Relaxed structures: TaNbC2

The amount of N in TaNbC2 was varied, by putting it in place of one C atom (next to 3 Nb and 2 Ta) in cells of 36 and 12 atoms. In each cell the atoms and the lattice relaxed.

N substituting for C (next to 3 Nb and 2 Ta) in TaNbC2 (P-6), 5.56% N, relaxed in r2SCAN (VASP) (doubtful: the cells may differ in a second way, such as a distortion that only some of them made, so their differences needn't come from the stated change):
36
Lattice="-2.6571 -4.5722 5.9863 5.3229 -0.0042 5.9869 -2.6641 4.5758 5.9861" pbc="T T T"
Nb -0.01 -0.045 2.934
C -1.141 -1.911 3.007
N 2.05 0.027 2.992
C -1.067 1.792 2.994
C 1.98 0.007 5.944
C -1.029 -1.838 5.986
C -1.139 2.002 5.984
Ta -2.658 4.452 6.038
Ta -0.13 0.06 6.051
Ta -0.001 -3.057 7.494
Nb -2.631 -1.556 7.482
Nb 2.616 -1.545 7.484
Ta -2.656 1.536 7.5
Ta 2.64 1.534 7.461
Nb -0.002 3.089 7.489
Nb -0.11 0.033 8.918
C 1.594 -2.867 8.989
C -1.032 -1.876 8.988
C -2.886 -0.012 9.009
C 2.042 0.001 8.987
C -1.106 1.976 8.994
C 1.628 2.868 8.99
Ta 2.65 1.536 10.447
Ta -0.006 -3.051 10.468
Nb 2.656 -1.554 10.475
Nb -2.648 -1.519 10.483
Ta -2.664 1.532 10.518
Nb -0.026 3.056 10.466
C -0.997 -1.708 11.949
C 1.62 -2.843 11.954
C -3.233 0.029 11.984
C 2.363 -0.022 11.956
Ta 0.153 0.066 12.034
C -1.071 1.759 11.967
C 1.462 2.588 11.962
Nb 0.151 0.028 14.916

N substituting for C (next to 3 Nb and 2 Ta) in TaNbC2 (P-6), 5.56% N, relaxed in PBE (VASP) (doubtful: the cells may differ in a second way, such as a distortion that only some of them made, so their differences needn't come from the stated change):
36
Lattice="-2.6587 -4.5747 6.0024 5.3272 -0.0047 6.0032 -2.6666 4.5792 6.0023" pbc="T T T"
C -1.138 -1.908 3.011
Nb -0.016 -0.04 2.956
N 2.047 0.024 3.001
C -1.07 1.803 2.998
C -1.034 -1.842 6.005
C 1.988 0.003 5.969
C -1.146 2.013 6
Ta -2.665 4.455 6.043
Ta -0.133 0.066 6.058
Ta -0.001 -3.061 7.515
Nb -2.633 -1.556 7.501
Nb 2.62 -1.548 7.506
Ta -2.659 1.538 7.517
Ta 2.64 1.536 7.482
Nb -0.003 3.092 7.512
Nb -0.11 0.033 8.949
C 1.6 -2.87 9.014
C -1.035 -1.874 9.011
C -2.882 -0.012 9.03
C 2.05 -0.003 9.01
C -1.105 1.971 9.016
C 1.625 2.869 9.012
Ta -0.007 -3.053 10.498
Nb 2.659 -1.559 10.501
Nb -2.648 -1.521 10.513
Ta -2.666 1.534 10.542
Ta 2.651 1.538 10.473
Nb -0.028 3.059 10.495
C 1.616 -2.836 11.99
C -1.005 -1.711 11.988
C -3.233 0.027 12.016
C 2.383 -0.022 11.986
C -1.071 1.76 12.003
C 1.458 2.584 11.996
Ta 0.163 0.064 12.056
Nb 0.157 0.024 14.962

N substituting for C (next to 3 Nb and 2 Ta) in TaNbC2 (P-6), 16.7% N, relaxed in r2SCAN (VASP) (doubtful: the cell's symmetry or starting geometry may have kept it from a lower structure):
12
Lattice="5.3983 -0.0005 0 -2.6996 4.5164 0 0 0 5.9443" pbc="T T T"
C 2.16 0.001 0
C 4.283 1.795 0
C 1.585 2.713 0
Ta -2.643 4.511 0
Ta 2.692 1.515 1.489
Nb -0.009 3.003 1.485
Nb 0.066 0.002 2.972
N 2.144 0.011 2.972
C 4.311 1.756 2.972
C 1.62 2.753 2.972
Ta 2.692 1.515 4.456
Nb -0.009 3.003 4.459

N substituting for C (next to 3 Nb and 2 Ta) in TaNbC2 (P-6), 16.7% N, relaxed in PBE (VASP) (doubtful: the cell's symmetry or starting geometry may have kept it from a lower structure):
12
Lattice="5.4068 -0.0006 0 -2.7039 4.5246 0 0 0 5.9553" pbc="T T T"
C 4.288 1.805 0
C 1.583 2.713 0
Ta -2.649 4.52 0
C -0.539 4.524 0
Ta 2.698 1.518 1.492
Nb -0.007 3.008 1.489
Nb 0.064 0.002 2.978
N 2.145 0.009 2.978
C 4.321 1.761 2.978
C 1.622 2.758 2.978
Ta 2.698 1.518 4.463
Nb -0.007 3.008 4.467
